Relaxed structures: Ni3Sn3Bi

Films of Ni3Sn3Bi with (010) faces were cut to different thicknesses. Each has the bulk's composition, and bare surfaces. Indices refer to the conventional cell of the ordered crystal (Cm). The in-plane lattice was held at the bulk's, and all atoms relaxed.

Ni3Sn3Bi (Cm), relaxed in r2SCAN:
{"group": "Cm", "cell": {"a": 12.365, "b": 4.099, "c": 5.278, "beta": 104.02}, "sites": [["Bi", "2a", 0.0707, 0.5, 0.316], ["Ni", "2a", 0.2233, 0, 0.339], ["Ni", "2a", 0.2833, 0.5, 0.6631], ["Ni", "2a", 0.4984, 0.5, 0.9865], ["Sn", "2a", 0.1751, 0, 0.8206], ["Sn", "2a", 0.3276, 0.5, 0.1813], ["Sn", "2a", 0.4215, 0, 0.6935]]}

Ni3Sn3Bi (Cm), relaxed in PBEsol:
{"group": "Cm", "cell": {"a": 12.291, "b": 4.076, "c": 5.254, "beta": 104.36}, "sites": [["Bi", "2a", 0.0707, 0.5, 0.3157], ["Ni", "2a", 0.223, 0, 0.3379], ["Ni", "2a", 0.2832, 0.5, 0.6634], ["Ni", "2a", 0.4985, 0.5, 0.9867], ["Sn", "2a", 0.174, 0, 0.8184], ["Sn", "2a", 0.3288, 0.5, 0.1838], ["Sn", "2a", 0.4217, 0, 0.6941]]}

The (010) surface of Ni3Sn3Bi (Cm), 4.1 Å film, relaxed in r2SCAN:
14
Lattice="12.2105 -0.0249 0 -0.9758 5.1879 0 0 0 15.038" pbc="T T F"
Bi 10.714 1.403 5.795
Sn 0.539 3.666 6.31
Sn 7.187 4.348 6.466
Ni 8.138 1.997 6.635
Sn 4.082 0.759 6.796
Ni 3.076 3.208 6.985
Ni 12.179 0.083 7.55
Ni 5.586 2.69 7.488
Ni 9.67 0.602 8.053
Sn 9.699 3.34 8.242
Ni 1.545 4.603 8.403
Sn 1.569 1.767 8.572
Sn 7.132 1.06 8.728
Bi 4.121 4.009 9.243

The (010) surface of Ni3Sn3Bi (Cm), 4.1 Å film, relaxed in PBEsol:
14
Lattice="12.1096 0.0006 0 -0.957 5.166 0 0 0 15.038" pbc="T T F"
Bi 10.627 1.394 5.82
Sn 0.524 3.665 6.296
Sn 7.14 4.37 6.482
Ni 8.065 2.005 6.648
Sn 4.067 0.751 6.788
Ni 3.064 3.205 6.951
Ni 5.547 2.692 7.447
Ni 12.08 0.109 7.591
Ni 9.598 0.622 8.087
Sn 9.643 3.334 8.25
Ni 1.531 4.588 8.39
Sn 1.564 1.787 8.556
Sn 7.058 1.083 8.742
Bi 4.093 3.977 9.218

The (010) surface of Ni3Sn3Bi (Cm), 6.1 Å film, relaxed in r2SCAN:
21
Lattice="12.2105 -0.0249 0 -0.9758 5.1879 0 0 0 17.076" pbc="T T F"
Bi 10.906 1.123 6.277
Sn 3.851 0.842 6.401
Sn 7.412 4.422 6.437
Ni 5.724 2.529 6.595
Ni 8.287 1.937 6.697
Ni 2.829 3.294 6.674
Sn 0.229 3.868 6.727
Ni 12.139 0.018 8.538
Ni 9.482 0.564 8.538
Sn 6.736 1.305 8.538
Sn 1.755 1.83 8.538
Sn 9.536 3.272 8.538
Bi 4.549 3.853 8.538
Ni 1.888 4.733 8.538
Sn 0.229 3.868 10.349
Ni 8.287 1.937 10.379
Ni 2.829 3.294 10.402
Ni 5.724 2.529 10.481
Sn 7.412 4.422 10.639
Sn 3.851 0.842 10.675
Bi 10.906 1.123 10.799

The (010) surface of Ni3Sn3Bi (Cm), 6.1 Å film, relaxed in PBEsol:
21
Lattice="12.1096 0.0006 0 -0.957 5.166 0 0 0 17.076" pbc="T T F"
Bi 10.837 1.146 6.289
Sn 3.833 0.822 6.427
Sn 7.34 4.429 6.478
Ni 5.671 2.532 6.583
Ni 8.22 1.947 6.699
Ni 2.829 3.276 6.668
Sn 0.22 3.873 6.703
Ni 12.041 0.063 8.538
Ni 9.419 0.581 8.538
Sn 6.671 1.325 8.538
Sn 1.735 1.842 8.538
Sn 9.495 3.266 8.538
Bi 4.523 3.843 8.538
Ni 1.854 4.699 8.538
Ni 8.22 1.947 10.377
Ni 2.829 3.276 10.408
Sn 0.22 3.873 10.373
Ni 5.671 2.532 10.493
Sn 3.833 0.822 10.649
Sn 7.34 4.429 10.598
Bi 10.837 1.146 10.787

The (010) surface of Ni3Sn3Bi (Cm), 8.2 Å film, relaxed in r2SCAN:
28
Lattice="12.2105 -0.0249 0 -0.9758 5.1879 0 0 0 19.114" pbc="T T F"
Bi 10.844 1.188 6.286
Sn 3.905 0.743 6.39
Sn 7.272 4.459 6.396
Sn 0.407 3.861 6.51
Ni 8.145 1.935 6.7
Ni 5.669 2.519 6.733
Ni 2.986 3.251 6.669
Ni -0.956 5.183 8.287
Sn 1.836 1.813 8.446
Sn 9.45 3.35 8.368
Ni 9.369 0.578 8.537
Ni 1.851 4.603 8.603
Sn 6.738 1.388 8.724
Bi 4.534 3.879 8.659
Sn 0.145 3.994 10.39
Bi 11.127 1.273 10.455
Ni 8.444 1.996 10.511
Ni 2.776 3.184 10.577
Sn 3.833 0.768 10.746
Sn 7.453 4.394 10.668
Ni 5.637 2.576 10.827
Ni 9.579 0.645 12.445
Ni 1.552 4.541 12.414
Ni -0.924 5.125 12.381
Sn 7 1.254 12.604
Sn 1.655 1.877 12.718
Sn 9.522 3.324 12.724
Bi 4.251 3.795 12.828

The (010) surface of Ni3Sn3Bi (Cm), 8.2 Å film, relaxed in PBEsol:
28
Lattice="12.1096 0.0006 0 -0.957 5.166 0 0 0 19.114" pbc="T T F"
Bi 10.771 1.201 6.297
Sn 3.887 0.732 6.424
Sn 7.193 4.471 6.43
Sn 0.397 3.844 6.516
Ni 8.079 1.95 6.703
Ni 5.619 2.522 6.723
Ni 2.977 3.235 6.676
Ni 0.019 0.002 8.293
Sn 9.397 3.348 8.378
Ni 9.3 0.597 8.532
Sn 1.815 1.82 8.468
Ni 1.846 4.588 8.601
Sn 6.678 1.404 8.726
Bi 4.515 3.868 8.668
Bi 11.048 1.286 10.446
Sn 0.144 3.987 10.388
Ni 8.379 2.005 10.513
Ni 2.767 3.18 10.582
Sn 7.391 4.404 10.646
Sn 3.82 0.765 10.736
Ni 5.596 2.585 10.821
Ni 9.51 0.652 12.438
Ni 1.546 4.533 12.411
Ni -0.914 5.105 12.391
Sn 6.93 1.261 12.598
Sn 1.617 1.887 12.684
Sn 9.464 3.315 12.69
Bi 4.238 3.784 12.817

The (010) surface of Ni3Sn3Bi (Cm), 10.2 Å film, relaxed in r2SCAN:
35
Lattice="12.2105 -0.0249 0 -0.9758 5.1879 0 0 0 21.152" pbc="T T F"
Bi 10.9 1.14 6.286
Sn 3.829 0.786 6.435
Sn 7.343 4.426 6.388
Sn 0.295 3.873 6.56
Ni 8.228 1.926 6.655
Ni 5.705 2.489 6.68
Ni 2.873 3.266 6.69
Sn 9.496 3.312 8.39
Ni -0.975 5.183 8.434
Ni 9.446 0.579 8.541
Sn 1.739 1.852 8.489
Sn 6.812 1.334 8.62
Bi 4.536 3.871 8.556
Ni 1.758 4.623 8.625
Sn 3.816 0.813 10.576
Bi 11.124 1.283 10.576
Ni 8.43 1.926 10.576
Ni 5.681 2.547 10.576
Ni 2.759 3.23 10.576
Sn 0.142 4.054 10.576
Sn 7.499 4.39 10.576
Sn 6.812 1.334 12.532
Ni 1.758 4.623 12.527
Ni 9.446 0.579 12.611
Bi 4.536 3.871 12.596
Sn 1.739 1.852 12.663
Ni -0.975 5.183 12.718
Sn 9.496 3.312 12.762
Ni 8.228 1.926 14.497
Ni 5.705 2.489 14.472
Ni 2.873 3.266 14.462
Sn 0.295 3.873 14.592
Sn 3.829 0.786 14.717
Sn 7.343 4.426 14.764
Bi 10.9 1.14 14.866

The (010) surface of Ni3Sn3Bi (Cm), 10.2 Å film, relaxed in PBEsol:
35
Lattice="12.1096 0.0006 0 -0.957 5.166 0 0 0 21.152" pbc="T T F"
Bi 10.832 1.154 6.312
Sn 7.273 4.435 6.426
Sn 3.81 0.775 6.474
Sn 0.29 3.871 6.555
Ni 8.162 1.938 6.665
Ni 5.655 2.493 6.677
Ni 2.866 3.248 6.7
Sn 9.439 3.308 8.408
Ni -0.956 5.164 8.448
Ni 9.374 0.593 8.547
Sn 1.711 1.861 8.506
Sn 6.751 1.352 8.628
Bi 4.511 3.863 8.568
Ni 1.749 4.608 8.627
Sn 3.8 0.809 10.576
Bi 11.039 1.298 10.576
Ni 8.37 1.938 10.576
Ni 5.637 2.553 10.576
Ni 2.751 3.224 10.576
Sn 0.143 4.041 10.576
Sn 7.433 4.393 10.576
Sn 6.751 1.352 12.524
Ni 1.749 4.608 12.525
Ni 9.374 0.593 12.605
Sn 1.711 1.861 12.646
Bi 4.511 3.863 12.584
Sn 9.439 3.308 12.744
Ni -0.956 5.164 12.704
Ni 8.162 1.938 14.487
Ni 5.655 2.493 14.475
Ni 2.866 3.248 14.452
Sn 0.29 3.871 14.597
Sn 3.81 0.775 14.678
Sn 7.273 4.435 14.726
Bi 10.832 1.154 14.84
